Crystal record: Ta2W3MoN6 (Amm2)

The starting structure is that of WN (P-6m2), with 1/3 of the W replaced by Ta and 1/6 of the W replaced by Mo in one ordered arrangement.

Method
VASP relaxed the cell in PBE, with PBE PAW potentials (N, Mo_sv, Ta_pv, W_sv), a 520 eV cutoff, Gaussian smearing of 0.1 eV. A copy was also relaxed with the machine-learned potential PET-MAD-S 1.6.

Computing times, on virtual CPUs of a shared server
Method | k-points | One run
PBE (VASP) | 10×5×10 | 3.5 min on 2 CPUs
TPSS (VASP) | 10×5×10 | 3 min on 8 CPUs
PET-MAD-S 1.6 | n/a | under 1 s on 1 CPU
One run is the wall time to compute the 12-atom cell from scratch, at fixed geometry with those k-points, plus any analysis of its bands, orbitals and charges, which differs between methods.

The density of states is a broadened average over interpolated bands, and can be 20% or more from the value at the Fermi level itself.

Structure
data_Ta2W3MoN6
_symmetry_space_group_name_H-M 'Amm2'
_symmetry_Int_Tables_number 38
_cell_length_a 5.776
_cell_length_b 2.901
_cell_length_c 15.093
_cell_angle_alpha 90
_cell_angle_beta 90
_cell_angle_gamma 90
loop_
_atom_site_label
_atom_site_fract_x
_atom_site_fract_y
_atom_site_fract_z
N1 0.2519 0 0.4449
N2 0.2458 0 0.7778
N3 0.2525 0 0.1112
Mo1 0.5 0 0.332
Ta1 0 0 0.9989
Ta2 0 0 0.6681
W1 0.5 0 0.9999
W2 0 0 0.3321
W3 0.5 0 0.6679

Stability
At 0 K, PET-MAD-S 1.6 finds no imaginary vibration in a supercell of 24 atoms.

Properties
Property | PBE | PET-MAD-S 1.6
Formation energy (eV/atom) | −0.474 | −0.585
Volume per atom (Å³) | 10.54 | 10.34
Bulk modulus (GPa) | n/a | 293
Density of states within 0.4 eV of E_F (states/eV per atom) | 0.45 | n/a

It has no band gap in PBE, and the states at the Fermi level are mainly W d and Mo d.